Relaxed structures: W3MoB8

Shear strain was applied to W3MoB8 between [11-20] and [1-100]. The strain is the decrease of the right angle between them, in hundredths of a radian. Only the atoms relaxed in the strained cells.

W3MoB8 (P3m1), +1.12% shear strain between [11-20] and [1-100], relaxed in PBE (GPAW):
12
Lattice="1.5227 2.6206 0 1.4935 -2.6037 0 0 0 -14.0375" pbc="T T T"
B 1.5 -0.862 -13.721
W 1.516 0.879 -12.143
B 1.509 -0.862 -10.528
B 0.004 0 -10.529
W 1.516 0.879 -8.917
B 1.5 -0.862 -7.337
B 1.516 0.879 -6.695
W 1.501 -0.862 -5.113
B 3.013 0.017 -3.508
B 1.508 0.879 -3.506
Mo 1.501 -0.862 -1.907
B 1.516 0.879 -0.321

W3MoB8 (P3m1), +2.25% shear strain between [11-20] and [1-100], relaxed in PBE (GPAW):
12
Lattice="1.5375 2.6291 0 1.4787 -2.5952 0 0 0 -14.0375" pbc="T T T"
B 1.492 -0.854 -13.721
W 1.524 0.888 -12.143
B 1.509 -0.854 -10.528
B 0.008 0 -10.529
W 1.523 0.887 -8.916
B 1.493 -0.854 -7.337
B 1.523 0.888 -6.695
W 1.493 -0.854 -5.113
B 3.009 0.034 -3.508
B 1.507 0.888 -3.506
Mo 1.493 -0.854 -1.907
B 1.524 0.888 -0.321

W3MoB8 (P3m1), +3.38% shear strain between [11-20] and [1-100], relaxed in PBE (GPAW):
12
Lattice="1.5523 2.6376 0 1.464 -2.5867 0 0 0 -14.0375" pbc="T T T"
B 1.483 -0.846 -13.721
W 1.531 0.896 -12.143
B 1.51 -0.845 -10.528
B 0.012 0.001 -10.529
W 1.531 0.896 -8.916
B 1.485 -0.845 -7.337
B 1.531 0.896 -6.695
W 1.486 -0.845 -5.113
B 3.005 0.05 -3.508
B 1.507 0.896 -3.506
Mo 1.485 -0.845 -1.907
B 1.532 0.896 -0.321
